LaYV2O6 (Pmn21)

The starting structure is that of LaTiO3 (Pnma), with half of the La replaced by Y and Ti replaced by V in one ordered arrangement.

The geometry is from PBEsol (VASP, 520 eV cutoff) under symmetry constraints. Values from the machine-learned potential SevenNet-0 follow a separate relaxation.

Computing times, on virtual CPUs of a shared server
Method | k-points | One run
PBEsol (VASP) | 4×5×6 | 4.2 min on 12 CPUs
SevenNet-0 | n/a | under 1 s on 1 CPU
One run is the wall time to compute the 20-atom cell from scratch, at fixed geometry with those k-points, plus any analysis of its bands, orbitals and charges, which differs between methods.

The density of states is a broadened average over interpolated bands, and can be 20% or more from the value at the Fermi level itself. PBEsol often misses the gap of magnetic compounds like this one. Bulk LaYV2O6 was computed with parallel spins. At its relaxed geometry under PBEsol, one antiparallel start ends about 80 meV per magnetic atom higher, and no other order was tried. The k-mesh alone can make changes of about 3% in the density of states, so its trend here is hardly resolved.

data_LaYV2O6
_symmetry_space_group_name_H-M 'Pmn21'
_symmetry_Int_Tables_number 31
_cell_length_a 7.655
_cell_length_b 5.556
_cell_length_c 5.356
_cell_angle_alpha 90
_cell_angle_beta 90
_cell_angle_gamma 90
loop_
_atom_site_label
_atom_site_fract_x
_atom_site_fract_y
_atom_site_fract_z
O1 0.2956 0.033 0.715
O2 0.198 0.4471 0.3069
O3 0 0.7835 0.5758
O4 0 0.2712 0.8903
V1 0.2492 0.252 0.0003
Y1 0 0.1869 0.481
La1 0 0.7049 0.0085

Property | Method and value
Formation energy (eV/atom) | PBEsol gives −3.039
Spin moment per atom (μB) | PBEsol gives 0.40
Volume per atom (Å³) | PBEsol gives 11.39, SevenNet-0 gives 12.24
Bulk modulus (GPa) | SevenNet-0 gives 154
Density of states within 0.4 eV of E_F (states/eV per atom) | PBEsol gives 0.48

It has no band gap in PBEsol, and the states at the Fermi level are mainly V d. PBE+U in the program GPAW has no result, as it didn't converge within the allowed steps.

At 0 K, SevenNet-0 finds no imaginary vibration in a supercell of 80 atoms.